Crystal record: Pb3HgTe4 (R-3m)

Pb3HgTe4 was built from Pb3HgSe4 (R-3m; itself made from Pb3CdSe4 by substitution) by replacing Se by Te.

How was it computed?
Structure relaxed by PBE in the program VASP. Relaxed separately: the machine-learned potential PET-OMat-S.

Computing times, on virtual CPUs of a shared server
Method | k-points | One run
PBE (VASP) | 6×6×6 | 3.8 min on 1 CPU
PET-OMat-S | n/a | under 1 s on 1 CPU
One run is the wall time to compute the 8-atom cell from scratch, at fixed geometry with those k-points, plus any analysis of its bands, orbitals and charges, which differs between methods.

A machine-learned potential finds that this structure, once disturbed, distorts and gains at least 23 meV per atom. Spin-orbit coupling is left out of the properties listed below, though the crystal holds Hg, Pb and Te.

What does the calculation predict?
Property | Method and value
Band gap (eV) | PBE gives 0.10
Formation energy (eV/atom) | PBE gives −0.290, PET-OMat-S gives −0.292
Volume per atom (Å³) | PBE gives 33.76, PET-OMat-S gives 33.83

The tight-binding model GFN1-xTB disagrees on the volume per atom, giving 29.42 Å³.

What is known of its stability?
At 0 K, PET-OMat-S finds it unstable against strain.

Where are the atoms?
The crystal is trigonal (R-3m). Its primitive cell in POSCAR format:
Pb3HgTe4
1.0
-4.5859 0 0
2.293 -3.9715 0
2.293 1.3238 14.8304
Te Hg Pb
4 1 3
Direct
0.7525 0.8763 0.6288
0.2577 0.6288 0.8865
0.7423 0.3712 0.1135
0.2475 0.1237 0.3712
0 0 0
0.4943 0.7472 0.2415
0 0.5 0.5
0.5057 0.2528 0.7585

Hg has 6 Te at 3.14 Å.